Relaxed structures: Cd3Zn2S4Te

One point defect at a time was put into Cd3Zn2S4Te: Cd vacancy (site 1 of 3); Zn-on-Cd antisite (site 1 of 3). The perfect cell has 30 atoms. Its lattice was held, and the atoms relaxed.

Cd3Zn2S4Te (Imm2), relaxed in HSE06:
{"group": "Imm2", "cell": {"a": 4.108, "b": 4.145, "c": 29.256}, "sites": [["Cd", "2a", 0, 0, 0.1967], ["Cd", "2a", 0, 0, 0.5945], ["Cd", "2a", 0, 0, 0.9927], ["S", "2b", 0, 0.5, 0.1459], ["S", "2b", 0, 0.5, 0.3583], ["S", "2b", 0, 0.5, 0.544], ["S", "2b", 0, 0.5, 0.9421], ["Te", "2b", 0, 0.5, 0.7607], ["Zn", "2a", 0, 0, 0.4], ["Zn", "2a", 0, 0, 0.8152]]}

Cd3Zn2S4Te (Imm2), relaxed in PBEsol:
{"group": "Imm2", "cell": {"a": 4.058, "b": 4.098, "c": 28.937}, "sites": [["Cd", "2a", 0, 0, 0.1968], ["Cd", "2a", 0, 0, 0.5944], ["Cd", "2a", 0, 0, 0.9923], ["S", "2b", 0, 0.5, 0.146], ["S", "2b", 0, 0.5, 0.3584], ["S", "2b", 0, 0.5, 0.5438], ["S", "2b", 0, 0.5, 0.9416], ["Te", "2b", 0, 0.5, 0.7612], ["Zn", "2a", 0, 0, 0.3999], ["Zn", "2a", 0, 0, 0.8156]]}

A neutral Cd vacancy (site 1 of 3) in Cd3Zn2S4Te (Imm2), 30-atom cell, relaxed in HSE06:
29
Lattice="4.1077 4.145 0 8.2155 -4.145 0 2.0539 2.0725 -14.6278" pbc="T T T"
S 4.088 2.091 -13.325
S 8.215 2.072 -13.316
S 12.343 2.054 -13.325
Cd 8.349 -0.023 -11.838
Cd 8.082 4.168 -11.838
Cd 4.108 4.145 -11.746
S 6.162 0 -10.412
S 10.291 -0.138 -10.269
S 6.14 4.283 -10.269
Cd 10.169 2.007 -9.138
Cd 6.262 2.138 -9.138
Te 8.215 2.072 -7.051
Te 8.865 -2.116 -7.026
Te 3.459 2.116 -7.026
Zn 4.014 0.038 -5.417
Zn 8.31 -0.038 -5.417
Zn 4.108 4.145 -5.339
S 6.162 0 -4.262
S 2.03 -0.069 -4.097
S 10.294 0.069 -4.097
Zn 6.153 -2.006 -2.9
Zn 6.17 2.006 -2.9
Zn 2.054 2.072 -2.884
S 8.214 -2.042 -1.691
S 4.11 2.042 -1.691
S 8.215 2.072 -1.682
Cd 4.091 -0.017 -0.151
Cd 8.232 0.017 -0.151
Cd 4.108 4.145 -0.206

A neutral Cd vacancy (site 1 of 3) in Cd3Zn2S4Te (Imm2), 30-atom cell, relaxed in PBEsol:
29
Lattice="4.0579 4.098 0 8.1157 -4.098 0 2.0289 2.049 -14.4686" pbc="T T T"
S 8.116 2.049 -13.156
S 12.192 2.037 -13.159
S 4.039 2.061 -13.159
Cd 8.26 -0.01 -11.672
Cd 7.971 4.108 -11.672
Cd 4.058 4.098 -11.602
S 6.087 0 -10.276
S 10.179 -0.187 -10.099
S 6.052 4.285 -10.099
Cd 10.124 1.974 -8.992
Cd 6.107 2.124 -8.992
Te 8.712 -2.09 -7.01
Te 8.116 2.049 -6.97
Te 3.461 2.09 -7.01
Zn 8.201 -0.051 -5.379
Zn 3.973 0.051 -5.379
Zn 4.058 4.098 -5.331
S 6.087 0 -4.225
S 2.002 -0.059 -4.08
S 10.172 0.059 -4.08
Zn 6.078 -1.99 -2.888
Zn 2.029 2.049 -2.877
Zn 6.095 1.99 -2.888
S 8.113 -2.019 -1.686
S 4.06 2.019 -1.686
S 8.116 2.049 -1.681
Cd 4.04 -0.019 -0.152
Cd 8.133 0.019 -0.152
Cd 4.058 4.098 -0.203

A neutral Cd vacancy (site 1 of 3) in Cd3Zn2S4Te (Imm2), 30-atom cell, relaxed in r2SCAN:
29
Lattice="4.0915 4.1328 0 8.1829 -4.1328 0 2.0457 2.0664 -14.5922" pbc="T T T"
S 4.072 2.081 -13.29
S 8.183 2.066 -13.282
S 12.294 2.052 -13.29
Cd 8.322 -0.016 -11.791
Cd 8.044 4.149 -11.791
Cd 4.091 4.133 -11.713
S 6.137 0 -10.369
S 10.257 -0.162 -10.215
S 6.109 4.295 -10.215
Cd 10.18 1.993 -9.082
Cd 6.186 2.14 -9.082
Te 8.8 -2.107 -7.022
Te 3.474 2.107 -7.022
Te 8.183 2.066 -7.018
Zn 4 0.04 -5.403
Zn 8.274 -0.04 -5.403
Zn 4.091 4.133 -5.34
S 6.137 0 -4.253
S 2.019 -0.067 -4.096
S 10.256 0.067 -4.096
Zn 6.129 -2.002 -2.908
Zn 6.146 2.002 -2.908
Zn 2.046 2.066 -2.892
S 8.181 -2.034 -1.71
S 4.093 2.034 -1.71
S 8.183 2.066 -1.703
Cd 4.075 -0.019 -0.162
Cd 8.2 0.019 -0.162
Cd 4.091 4.133 -0.219

A neutral Zn-on-Cd antisite (site 1 of 3) in Cd3Zn2S4Te (Imm2), 30-atom cell, relaxed in HSE06:
30
Lattice="4.1077 4.145 0 8.2155 -4.145 0 2.0539 2.0725 -14.6278" pbc="T T T"
S 4.112 2.094 -13.315
S 8.215 2.072 -13.285
S 12.319 2.051 -13.315
Cd 8.235 -0.029 -11.82
Cd 4.108 4.145 -11.784
Cd 8.196 4.174 -11.82
S 10.268 -0.129 -10.26
S 6.162 0 -10.341
S 6.163 4.274 -10.26
Cd 10.278 2.037 -8.877
Zn 2.054 2.072 -8.876
Cd 6.153 2.108 -8.877
Te 8.303 -2.072 -7.103
Te 4.02 2.072 -7.103
Te 8.215 2.072 -7.013
Zn 4.108 4.145 -5.482
Zn 4.098 0.023 -5.45
Zn 8.225 -0.023 -5.45
S 2.043 -0.001 -4.182
S 6.162 0 -4.188
S 10.28 0.001 -4.182
Zn 6.158 -2.072 -2.944
Zn 2.054 2.072 -2.939
Zn 6.166 2.072 -2.944
S 8.211 -2.068 -1.695
S 4.112 2.068 -1.695
S 8.215 2.072 -1.692
Cd 4.118 -0.002 -0.192
Cd 8.205 0.002 -0.192
Cd 4.108 4.145 -0.201

A neutral Zn-on-Cd antisite (site 1 of 3) in Cd3Zn2S4Te (Imm2), 30-atom cell, relaxed in PBEsol:
30
Lattice="4.0579 4.098 0 8.1157 -4.098 0 2.0289 2.049 -14.4686" pbc="T T T"
S 12.169 2.024 -13.174
S 4.063 2.074 -13.174
S 8.116 2.049 -13.14
Cd 8.139 -0.031 -11.693
Cd 4.058 4.098 -11.651
Cd 8.092 4.13 -11.693
S 6.087 0 -10.227
S 10.142 -0.137 -10.138
S 6.089 4.235 -10.138
Zn 2.029 2.049 -8.77
Cd 10.15 2.013 -8.781
Cd 6.082 2.085 -8.781
Te 8.203 -2.049 -7.018
Te 3.97 2.049 -7.018
Te 8.116 2.049 -6.921
Zn 4.048 0.026 -5.38
Zn 8.125 -0.026 -5.38
Zn 4.058 4.098 -5.414
S 2.017 0 -4.135
S 6.087 0 -4.141
S 10.156 0 -4.135
Zn 6.082 -2.049 -2.918
Zn 2.029 2.049 -2.912
Zn 6.091 2.049 -2.918
S 8.11 -2.044 -1.691
S 4.063 2.044 -1.691
S 8.116 2.049 -1.687
Cd 4.07 -0.002 -0.199
Cd 8.104 0.002 -0.199
Cd 4.058 4.098 -0.209

A neutral Zn-on-Cd antisite (site 1 of 3) in Cd3Zn2S4Te (Imm2), 30-atom cell, relaxed in r2SCAN:
30
Lattice="4.0915 4.1328 0 8.1829 -4.1328 0 2.0457 2.0664 -14.5922" pbc="T T T"
S 12.269 2.04 -13.289
S 4.096 2.093 -13.289
S 8.183 2.066 -13.255
Cd 8.209 -0.034 -11.793
Cd 8.157 4.166 -11.793
Cd 4.091 4.133 -11.748
S 6.137 0 -10.315
S 10.226 -0.145 -10.218
S 6.139 4.278 -10.218
Cd 10.234 2.029 -8.852
Cd 6.132 2.104 -8.852
Zn 2.046 2.066 -8.83
Te 8.269 -2.066 -7.07
Te 4.006 2.066 -7.07
Te 8.183 2.066 -6.974
Zn 4.091 4.133 -5.459
Zn 4.081 0.025 -5.425
Zn 8.193 -0.025 -5.425
S 2.034 0 -4.169
S 6.137 0 -4.175
S 10.24 0 -4.169
Zn 6.133 -2.066 -2.948
Zn 2.046 2.066 -2.942
Zn 6.141 2.066 -2.948
S 8.178 -2.061 -1.714
S 4.097 2.061 -1.714
S 8.183 2.066 -1.711
Cd 4.104 -0.002 -0.207
Cd 8.171 0.002 -0.207
Cd 4.091 4.133 -0.218
